Relaxed structures: Hf3ZrS5Te3

One point defect at a time was put into Hf3ZrS5Te3: S vacancy (site 1 of 5); S vacancy (site 2 of 5); Te vacancy (next to 1 Hf and 2 Zr). The perfect cell has 24 atoms. Its lattice was held, and the atoms relaxed.

Hf3ZrS5Te3 (Pm), relaxed in r2SCAN+D3(BJ):
{"group": "Pm", "cell": {"a": 6.484, "b": 3.754, "c": 12.673, "beta": 90.18}, "sites": [["Hf", "1a", 0.005, 0, 0.5227], ["Hf", "1b", 0.492, 0.5, 0.5212], ["Hf", "1b", 0.5025, 0.5, 0.9683], ["S", "1a", 0.3322, 0, 0.4115], ["S", "1a", 0.337, 0, 0.8659], ["S", "1a", 0.6685, 0, 0.6265], ["S", "1b", 0.1624, 0.5, 0.6304], ["S", "1b", 0.8306, 0.5, 0.8653], ["Te", "1a", 0.6651, 0, 0.1206], ["Te", "1b", 0.1736, 0.5, 0.1225], ["Te", "1b", 0.8304, 0.5, 0.3742], ["Zr", "1a", 0.0007, 0, 0.9709]]}

Hf3ZrS5Te3 (Pm), relaxed in rVV10:
{"group": "Pm", "cell": {"a": 6.548, "b": 3.795, "c": 12.638, "beta": 90.19}, "sites": [["Hf", "1a", 0.0057, 0, 0.5235], ["Hf", "1b", 0.4925, 0.5, 0.5213], ["Hf", "1b", 0.5025, 0.5, 0.9667], ["S", "1a", 0.3325, 0, 0.4098], ["S", "1a", 0.3358, 0, 0.8639], ["S", "1a", 0.6687, 0, 0.6283], ["S", "1b", 0.1627, 0.5, 0.6326], ["S", "1b", 0.8312, 0.5, 0.8636], ["Te", "1a", 0.6637, 0, 0.1228], ["Te", "1b", 0.1734, 0.5, 0.1252], ["Te", "1b", 0.8309, 0.5, 0.3716], ["Zr", "1a", 0.0005, 0, 0.9707]]}

A neutral S vacancy (site 1 of 5) in Hf3ZrS5Te3 (Pm), 24-atom cell, relaxed in r2SCAN+D3(BJ):
23
Lattice="-6.4838 3.754 0.0103 6.4838 3.754 -0.0103 0.0193 -3.754 -12.6733" pbc="T T T"
Zr 0.018 -0.012 -12.3
Hf -3.22 1.877 -12.266
Hf 3.231 1.877 -12.25
Zr 0.018 3.766 -12.3
S 1.115 -1.877 -10.969
S -2.16 0.015 -10.953
S 4.323 -0.015 -10.964
S 1.109 1.877 -10.949
S 2.143 -0.008 -7.957
S 5.454 1.877 -7.994
S 2.143 3.762 -7.957
Hf -0.02 0.019 -6.615
Hf -3.192 1.877 -6.595
Hf 3.305 1.877 -6.614
Hf -0.02 3.735 -6.615
S -2.149 0 -5.256
S -2.149 3.754 -5.256
Te -5.377 1.877 -4.737
Te 1.114 1.877 -4.745
Te -1.107 1.877 -1.538
Te -4.304 3.733 -1.509
Te 2.18 3.775 -1.519
Te -1.14 5.631 -1.55

A neutral S vacancy (site 1 of 5) in Hf3ZrS5Te3 (Pm), 24-atom cell, relaxed in rVV10:
23
Lattice="-6.5483 3.795 0.0107 6.5483 3.795 -0.0107 0.0203 -3.795 -12.6381" pbc="T T T"
Zr 0.02 -0.001 -12.26
Zr 0.02 3.796 -12.26
Hf -3.263 1.898 -12.211
Hf 3.276 1.898 -12.201
S 1.128 -1.898 -10.913
S -2.175 0.009 -10.896
S 4.374 -0.009 -10.907
S 1.116 1.898 -10.893
S 2.161 -0.006 -7.96
S 5.506 1.898 -7.999
S 2.161 3.801 -7.96
Hf -0.022 0.016 -6.608
Hf -3.238 1.898 -6.582
Hf 3.338 1.898 -6.603
Hf -0.022 3.779 -6.608
S -2.169 0.005 -5.23
S -2.169 3.79 -5.23
Te -5.432 1.898 -4.691
Te 1.121 1.898 -4.7
Te -1.131 1.898 -1.569
Te -1.131 5.693 -1.578
Te -4.339 3.789 -1.534
Te 2.209 3.801 -1.545

A neutral S vacancy (site 2 of 5) in Hf3ZrS5Te3 (Pm), 24-atom cell, spin-polarized, relaxed in r2SCAN+D3(BJ):
23
Lattice="-6.4838 3.754 0.0103 6.4838 3.754 -0.0103 0.0193 -3.754 -12.6733" pbc="T T T"
Hf -3.157 1.877 -12.354
Zr -0.023 0.035 -12.322
Hf 3.237 1.877 -12.275
Zr -0.023 3.719 -12.322
S -2.199 0.023 -10.959
S 4.285 -0.023 -10.969
S 1.096 1.877 -10.947
S 2.167 -0.011 -7.953
S -1.032 1.877 -7.981
S 5.463 1.877 -8.01
S 2.167 3.765 -7.953
Hf -0.014 0.001 -6.62
Hf -3.17 1.877 -6.594
Hf 3.308 1.877 -6.635
Hf -0.014 3.753 -6.62
S -2.141 -0.009 -5.217
S -2.141 3.763 -5.217
Te -5.366 1.877 -4.727
Te 1.124 1.877 -4.747
Te -1.105 5.631 -1.556
Te -1.104 1.877 -1.512
Te 2.143 3.749 -1.497
Te -4.341 3.759 -1.487

A neutral S vacancy (site 2 of 5) in Hf3ZrS5Te3 (Pm), 24-atom cell, spin-polarized, relaxed in rVV10:
23
Lattice="-6.5483 3.795 0.0107 6.5483 3.795 -0.0107 0.0203 -3.795 -12.6381" pbc="T T T"
Zr -0.022 0.049 -12.286
Hf -3.188 1.898 -12.293
Zr -0.022 3.746 -12.286
Hf 3.277 1.898 -12.223
S -2.207 0.019 -10.899
S 4.341 -0.019 -10.909
S 1.109 1.898 -10.895
S 2.185 -0.014 -7.953
S -1.046 1.898 -7.987
S 5.518 1.898 -8.016
S 2.185 3.809 -7.953
Hf -0.021 0.001 -6.61
Hf -3.204 1.898 -6.574
Hf 3.336 1.898 -6.625
Hf -0.021 3.794 -6.61
S -2.165 -0.011 -5.181
S -2.165 3.806 -5.181
Te -5.424 1.898 -4.679
Te 1.133 1.898 -4.703
Te -1.12 5.693 -1.589
Te -1.111 1.898 -1.535
Te -4.377 3.805 -1.508
Te 2.171 3.785 -1.519

A neutral Te vacancy (next to 1 Hf and 2 Zr) in Hf3ZrS5Te3 (Pm), 24-atom cell, spin-polarized, relaxed in r2SCAN+D3(BJ):
23
Lattice="-6.4838 3.754 0.0103 6.4838 3.754 -0.0103 0.0193 -3.754 -12.6733" pbc="T T T"
Zr 0.089 0.027 -12.324
Hf -3.187 1.877 -12.294
Zr 0.089 3.727 -12.324
Hf 3.259 1.877 -12.225
S 1.179 -1.877 -10.996
S -2.09 -0.007 -10.996
S 4.394 0.007 -11.007
S 1.169 1.877 -10.946
S -1.101 1.877 -7.983
S 5.37 1.877 -7.982
S 2.097 0.006 -7.933
S 2.097 3.748 -7.933
Hf -0.086 -0.001 -6.616
Hf -3.245 1.877 -6.599
Hf 3.235 1.877 -6.582
Hf -0.086 3.755 -6.616
S -2.212 0.004 -5.202
S -2.212 3.75 -5.202
Te -5.435 1.877 -4.732
Te 1.021 1.877 -4.717
Te -1.023 5.631 -1.567
Te -4.208 3.722 -1.528
Te 2.276 3.786 -1.538

A neutral Te vacancy (next to 1 Hf and 2 Zr) in Hf3ZrS5Te3 (Pm), 24-atom cell, spin-polarized, relaxed in rVV10 (doubtful):
23
Lattice="-6.5483 3.795 0.0107 6.5483 3.795 -0.0107 0.0203 -3.795 -12.6381" pbc="T T T"
Zr 0.105 0.055 -12.279
Hf -3.247 1.898 -12.251
Zr 0.105 3.74 -12.279
Hf 3.303 1.898 -12.15
S 1.173 -1.898 -10.966
S -2.093 0.003 -10.957
S 4.455 -0.003 -10.968
S 1.17 1.898 -10.893
S -1.116 1.898 -7.994
S 5.414 1.898 -7.987
S 2.113 0.007 -7.935
S 2.113 3.788 -7.935
Hf -0.095 -0.001 -6.608
Hf -3.283 1.898 -6.587
Hf 3.261 1.898 -6.559
Hf -0.095 3.796 -6.608
S -2.24 0.006 -5.168
S -2.24 3.789 -5.168
Te -5.493 1.898 -4.689
Te 1.017 1.898 -4.666
Te -4.222 3.76 -1.551
Te 2.326 3.83 -1.561
Te -1.018 5.693 -1.599
